Relaxed structures: Ti5Cr2N7

The Ti and Cr atoms of Ti5Cr2N7 were arranged in different patterns on the sites that they share. All patterns used one cell of 14 atoms with 7 of these sites, and the atoms and the lattice relaxed.

Ti5Cr2N7 (C2/m), C2/m order with 48% unlike pairs, spin-polarized, relaxed in PBEsol (VASP):
{"group": "C2/m", "cell": {"a": 9.703, "b": 2.961, "c": 8.837, "beta": 95.86}, "sites": [["Cr", "4i", 0.0732, 0, 0.7814], ["N", "2a", 0, 0, 0], ["N", "4i", 0.0686, 0.5, 0.2834], ["N", "4i", 0.1433, 0, 0.5709], ["N", "4i", 0.2123, 0.5, 0.8568], ["Ti", "2d", 0, 0.5, 0.5], ["Ti", "4i", 0.1381, 0.5, 0.0677], ["Ti", "4i", 0.2187, 0, 0.3525]]}

Ti5Cr2N7 (C2/m), C2/m order with 33% unlike pairs, spin-polarized, relaxed in PBEsol (VASP):
{"group": "C2/m", "cell": {"a": 9.787, "b": 2.959, "c": 8.8, "beta": 96.37}, "sites": [["Cr", "4i", 0.1445, 0.5, 0.0774], ["N", "2a", 0, 0, 0], ["N", "4i", 0.0681, 0.5, 0.2831], ["N", "4i", 0.1443, 0, 0.5732], ["N", "4i", 0.2193, 0.5, 0.8668], ["Ti", "2d", 0, 0.5, 0.5], ["Ti", "4i", 0.0724, 0, 0.7958], ["Ti", "4i", 0.2129, 0, 0.3533]]}
